Crystal record: Al3GaP2Sb2 (C2)

Al3GaP2Sb2 was modelled from Al2PSb (I-42d) by replacing 25% of the Al by Ga in an ordered pattern.

We optimised the atoms and lattice with plane-wave HSE06 in our DFT code, keeping the symmetry. For comparison we relaxed it with r2SCAN (our DFT code) and the machine-learned potential PET-OMAD-S+D3(BJ).

Computing times, on virtual CPUs of a shared AMD EPYC server
Method | k-points | One run
HSE06 (our DFT code) | 4×4×4 | 77 s on 2 CPUs
r2SCAN (our DFT code) | 6×6×6 | 97 s on 1 CPU
MS2 (VASP) | 6×6×6 | not given
DD-RSH-CAM (VASP) | 3×3×3 | not given
PET-OMAD-S+D3(BJ) | n/a | under 1 s on 1 CPU
One run is the wall time to compute the 8-atom cell from scratch, at fixed geometry with those k-points, plus any analysis of its bands, orbitals and charges, which differs between methods. One run of DD-RSH-CAM (VASP) leaves out the run for its permittivity. Semilocal runs correct the energies, forces and stresses of HSE06 (our DFT code) for a coarse k-mesh, and a single run's time leaves them out.

Spin-orbit coupling is left out of the properties listed below, though the crystal holds Sb. The formation energy's elemental references include orthorhombic P.

The crystal is monoclinic (C2). Its primitive cell in POSCAR format:
Al3GaP2Sb2
1.0
-2.9116 2.9092 5.7737
2.9071 -2.9092 5.7714
2.9116 2.9092 -5.7737
Ga Al P Sb
1 3 2 2
Direct
0.5896 0.625 0.4646
0.3744 0.8364 0.9609
0.1624 0.125 0.5374
0.8745 0.4136 0.038
0.2501 0.7502 0.5
0.4998 0.4998 0.9999
0.7491 0.2498 0.4998
0 0.0002 0.9993

Property | HSE06 | r2SCAN | PET-OMAD-S+D3(BJ)
Band gap (eV) | 1.79 | 1.46 | n/a
Formation energy (eV/atom) | −0.441 | −0.436 | −0.234
Volume per atom (Å³) | 24.43 | 24.46 | 23.47
Bulk modulus (GPa) | n/a | n/a | 69

In HSE06 the gap is nearly direct.

At 0 K, HSE06 finds no imaginary vibration at the zone centre.